Relaxed structures: CuInS2

In CuInS2, every S atom was replaced by Se or Te. Each began in the structure of CuInS2, and the atoms and the lattice relaxed within its symmetry.

CuInS2 (I-42d), relaxed in PW91 (GPAW):
{"group": "I-42d", "cell": {"a": 5.577, "c": 11.231}, "sites": [["Cu", "4a", 0, 0, 0], ["In", "4b", 0, 0, 0.5], ["S", "8d", 0.2218, 0.75, 0.125]]}

CuInSe2 (I-42d), relaxed in PW91 (GPAW):
{"group": "I-42d", "cell": {"a": 5.865, "c": 11.8}, "sites": [["Cu", "4a", 0, 0, 0], ["In", "4b", 0, 0, 0.5], ["Se", "8d", 0.2199, 0.75, 0.125]]}

CuInTe2 (I-42d), relaxed in PW91 (GPAW):
{"group": "I-42d", "cell": {"a": 6.278, "c": 12.599}, "sites": [["Cu", "4a", 0, 0, 0], ["In", "4b", 0, 0, 0.5], ["Te", "8d", 0.2157, 0.75, 0.125]]}

CuInSe2 (I-42d), held on the lattice of CuInS2, relaxed in r2SCAN (VASP):
{"group": "I-42d", "cell": {"a": 5.521, "c": 11.13}, "sites": [["Cu", "4a", 0, 0, 0], ["In", "4b", 0, 0, 0.5], ["Se", "8d", 0.2154, 0.75, 0.125]]}

CuInSe2 (I-42d), held on the lattice of CuInS2, relaxed in PW91 (GPAW):
{"group": "I-42d", "cell": {"a": 5.577, "c": 11.23}, "sites": [["Cu", "4a", 0, 0, 0], ["In", "4b", 0, 0, 0.5], ["Se", "8d", 0.2158, 0.75, 0.125]]}

CuInSe2 (I-42d), held on the lattice of CuInS2, relaxed in WC (SIESTA):
{"group": "I-42d", "cell": {"a": 5.511, "c": 11.155}, "sites": [["Cu", "4a", 0, 0, 0], ["In", "4b", 0, 0, 0.5], ["Se", "8d", 0.2143, 0.75, 0.125]]}
